Crystal record: AgV2F7 (C2/c)

The starting structure is that of LiMn2F7 (C2/c), with Mn replaced by V, and Li replaced by Ag.

VASP relaxed the atoms and the lattice in PBE+U, with PBE PAW potentials (F, V_pv, Ag), a 520 eV cutoff, Gaussian smearing of 0.05 eV, U = 3.25 eV on V d and 5×5×4 k-points along the computed cell's own vectors. r2SCAN was run once at that geometry, with no U, from the same starting spins. The spins are collinear and spin–orbit coupling is left out, so no moment has an orbital part. An atom's moment is the part within a sphere round it, so the atoms' moments needn't add up to the cell's. In a test, such moments on V to Ni lay typically 0.2 to 0.4 μB from measured ordered moments. In a test, a search of spin orders like the one below ended with antiparallel spins for three in four known antiferromagnets, and with parallel ones for seven in eight ferromagnets.

Computing times, on virtual CPUs of a shared server
Method | k-points | Work | Runs | Total CPU time
PBE+U (VASP) | 5×5×4 | 1 cell of 20 atoms, relaxed | 4 | 54 h
r2SCAN (VASP) | 5×5×4 | 1 cell of 20 atoms, fixed geometry | 1 | 6.6 h
A total includes any relaxation, mostly from another method's geometry, and further runs for band edges, spin states, other properties or references, whose cells and meshes can differ.

The PBE+U formation energy is against the pure elements, each relaxed by the same method but with no U on V. It includes the fitted corrections of Wang et al. (2021) that the Materials Project uses: −0.462 eV for each F and −1.700 eV for each V. In a test on known compounds, such values lay typically 0.05 eV per atom from measured enthalpies, and over 0.18 in one case of ten. It doesn't show whether the crystal is stable against other compounds.

Net spin moment of the 20-atom cell: PBE+U gives 8.00 μB, r2SCAN gives 8.00 μB
Formation energy: PBE+U gives −2.833 eV/atom
Volume: PBE+U gives 14.31 Å³ per atom

In PBE+U the state given has parallel spins, and a gap at the computed k-points. Its spins started with sizes of 3 μB on V. The crystal was first relaxed from a start with parallel spins, and two other patterns of signs were then tried at that geometry. The first state is the one given. The nearest other had antiparallel spins that cancel, and lay 2 meV per atom of V above it. So small a difference leaves the true order open. The relaxation kept the symmetry of the atoms and their starting spins. Any distortions of under 0.02 Å were then averaged out.

The crystal is monoclinic (C2/c). Its 20-atom cell in fractional coordinates:
a, b, c = 10.264, 10.264, 5.585 Å; α, β, γ = 85.3°, 85.3°, 29.23°
F 0.3753 0.4781 0.0918
F 0.4781 0.3753 0.5918
F 0.8314 0.9308 0.0028
F 0.9308 0.8314 0.5028
F 0.4527 0.1693 0.3316
F 0.1693 0.4527 0.8316
F 0.8307 0.5473 0.1684
F 0.5473 0.8307 0.6684
F 0.0692 0.1686 0.4972
F 0.1686 0.0692 0.9972
F 0.5219 0.6247 0.4082
F 0.6247 0.5219 0.9082
F 0.1392 0.8608 0.75
F 0.8608 0.1392 0.25
V 0.1575 0.6516 0.7972
V 0.6516 0.1575 0.2972
V 0.3484 0.8425 0.7028
V 0.8425 0.3484 0.2028
Ag 0.5 0 0
Ag 0 0.5 0.5

Spin moments in μB, in the same order of atoms:
PBE+U: 0.00 0.00 0.00 0.00 0.00 0.00 0.00 0.00 0.00 0.00 0.00 0.00 0.00 0.00 1.91 1.91 1.91 1.91 0.00 0.00
r2SCAN: 0.01 0.01 0.00 0.00 0.00 0.00 0.00 0.00 0.00 0.00 0.01 0.01 −0.01 −0.01 1.88 1.88 1.88 1.88 0.00 0.00